Computed properties of Zr2Ti2CN3 (R-3m)

The starting structure is that of Ti4CN3 (R-3m), with 1/2 of the Ti replaced by Zr in one ordered arrangement.

How was it computed?
The geometry is from r2SCAN (VASP, 520 eV cutoff) under symmetry constraints. Values from PBEsol (VASP) and the machine-learned potential MACE-MPA-0 follow a separate relaxation.

Computing times, on virtual CPUs of a shared AMD EPYC server
Method | k-points | One run
r2SCAN (VASP) | 14×14×14 | 4.2 min on 8 CPUs
PBEsol (VASP) | 14×14×14 | 3 min on 6 CPUs
TPSS (VASP) | 14×14×14 | 8.8 min on 4 CPUs
MACE-MPA-0 | n/a | under 1 s on 1 CPU
One run is the wall time to compute the 8-atom cell from scratch, at fixed geometry with those k-points, plus any analysis of its bands, orbitals and charges, which differs between methods.

The formation energy's elemental references include diamond-cubic C. The density of states is a broadened average over interpolated bands, and can be 20% or more from the value at the Fermi level itself.

Where are the atoms?
data_Zr2Ti2CN3
_symmetry_space_group_name_H-M 'R-3m'
_symmetry_Int_Tables_number 166
_cell_length_a 3.146
_cell_length_b 3.146
_cell_length_c 30.805
_cell_angle_alpha 90
_cell_angle_beta 90
_cell_angle_gamma 120
loop_
_atom_site_label
_atom_site_fract_x
_atom_site_fract_y
_atom_site_fract_z
C1 0 0 0.5
N1 0 0 0.2462
N2 0 0 0
Ti1 0 0 0.1281
Zr1 0 0 0.3772

What does the calculation predict?
Property | Method and value
Formation energy (eV/atom) | r2SCAN gives −1.732, PBEsol gives −1.681, MACE-MPA-0 gives −1.527
Volume per atom (Å³) | r2SCAN gives 11.00, PBEsol gives 10.74, MACE-MPA-0 gives 11.06
Bulk modulus (GPa) | MACE-MPA-0 gives 258
Density of states at E_F (states/eV per atom) | r2SCAN gives 0.33, PBEsol gives 0.33

It has no band gap in r2SCAN, and the states at the Fermi level are mainly Ti d and Zr d.

What is known of its stability?
At 0 K, MACE-MPA-0 finds no imaginary vibration in a supercell of 32 atoms.